Relaxed structures: AuIrSe2

In AuIrSe2, every Ir atom was replaced by Rh, In or Sb. Each began in the structure of AuIrSe2, and the atoms and the lattice relaxed within its symmetry.

AuIrSe2 (R-3m), relaxed in PBEsol (VASP):
{"group": "R-3m", "cell": {"a": 3.739, "c": 21.736}, "sites": [["Au", "3a", 0, 0, 0], ["Ir", "3b", 0, 0, 0.5], ["Se", "6c", 0, 0, 0.111]]}

AuIrSe2 (R-3m), relaxed in r2SCAN (VASP):
{"group": "R-3m", "cell": {"a": 3.756, "c": 21.894}, "sites": [["Au", "3a", 0, 0, 0], ["Ir", "3b", 0, 0, 0.5], ["Se", "6c", 0, 0, 0.1106]]}

AuIrSe2 (R-3m), relaxed in LDA (SIESTA):
{"group": "R-3m", "cell": {"a": 3.678, "c": 22.252}, "sites": [["Au", "3a", 0, 0, 0], ["Ir", "3b", 0, 0, 0.5], ["Se", "6c", 0, 0, 0.1097]]}

AuRhSe2 (R-3m), relaxed in PBEsol (VASP):
{"group": "R-3m", "cell": {"a": 3.696, "c": 21.812}, "sites": [["Au", "3a", 0, 0, 0], ["Rh", "3b", 0, 0, 0.5], ["Se", "6c", 0, 0, 0.1104]]}

AuRhSe2 (R-3m), relaxed in r2SCAN (VASP):
{"group": "R-3m", "cell": {"a": 3.722, "c": 21.985}, "sites": [["Au", "3a", 0, 0, 0], ["Rh", "3b", 0, 0, 0.5], ["Se", "6c", 0, 0, 0.1099]]}

AuRhSe2 (R-3m), relaxed in LDA (SIESTA):
{"group": "R-3m", "cell": {"a": 3.646, "c": 22.269}, "sites": [["Au", "3a", 0, 0, 0], ["Rh", "3b", 0, 0, 0.5], ["Se", "6c", 0, 0, 0.1094]]}

AuInSe2 (R-3m), relaxed in HSE06 (VASP):
{"group": "R-3m", "cell": {"a": 4.089, "c": 22.945}, "sites": [["Au", "3a", 0, 0, 0], ["In", "3b", 0, 0, 0.5], ["Se", "6c", 0, 0, 0.1049]]}

AuInSe2 (R-3m), relaxed in LDA (SIESTA):
{"group": "R-3m", "cell": {"a": 4.016, "c": 23.072}, "sites": [["Au", "3a", 0, 0, 0], ["In", "3b", 0, 0, 0.5], ["Se", "6c", 0, 0, 0.1046]]}

AuSbSe2 (R-3m), unstable to distortion according to a learned potential, relaxed in PBEsol (VASP):
{"group": "R-3m", "cell": {"a": 4.227, "c": 23.248}, "sites": [["Au", "3a", 0, 0, 0], ["Sb", "3b", 0, 0, 0.5], ["Se", "6c", 0, 0, 0.1022]]}

AuSbSe2 (R-3m), unstable to distortion according to a learned potential, relaxed in r2SCAN (VASP):
{"group": "R-3m", "cell": {"a": 4.244, "c": 23.437}, "sites": [["Au", "3a", 0, 0, 0], ["Sb", "3b", 0, 0, 0.5], ["Se", "6c", 0, 0, 0.102]]}

AuSbSe2 (R-3m), unstable to distortion according to a learned potential, relaxed in LDA (SIESTA):
{"group": "R-3m", "cell": {"a": 4.164, "c": 23.702}, "sites": [["Au", "3a", 0, 0, 0], ["Sb", "3b", 0, 0, 0.5], ["Se", "6c", 0, 0, 0.1016]]}

AuSbSe2 (R-3m), held on the lattice of AuIrSe2, relaxed in HSE06 (VASP):
{"group": "R-3m", "cell": {"a": 3.761, "c": 21.789}, "sites": [["Au", "3a", 0, 0, 0], ["Sb", "3b", 0, 0, 0.5], ["Se", "6c", 0, 0, 0.1018]]}

AuSbSe2 (R-3m), held on the lattice of AuIrSe2, relaxed in PBEsol (VASP):
{"group": "R-3m", "cell": {"a": 3.739, "c": 21.736}, "sites": [["Au", "3a", 0, 0, 0], ["Sb", "3b", 0, 0, 0.5], ["Se", "6c", 0, 0, 0.1015]]}

AuSbSe2 (R-3m), held on the lattice of AuIrSe2, relaxed in r2SCAN (VASP):
{"group": "R-3m", "cell": {"a": 3.756, "c": 21.895}, "sites": [["Au", "3a", 0, 0, 0], ["Sb", "3b", 0, 0, 0.5], ["Se", "6c", 0, 0, 0.1012]]}

AuSbSe2 (R-3m), held on the lattice of AuIrSe2, relaxed in LDA (SIESTA):
{"group": "R-3m", "cell": {"a": 3.678, "c": 22.253}, "sites": [["Au", "3a", 0, 0, 0], ["Sb", "3b", 0, 0, 0.5], ["Se", "6c", 0, 0, 0.0998]]}
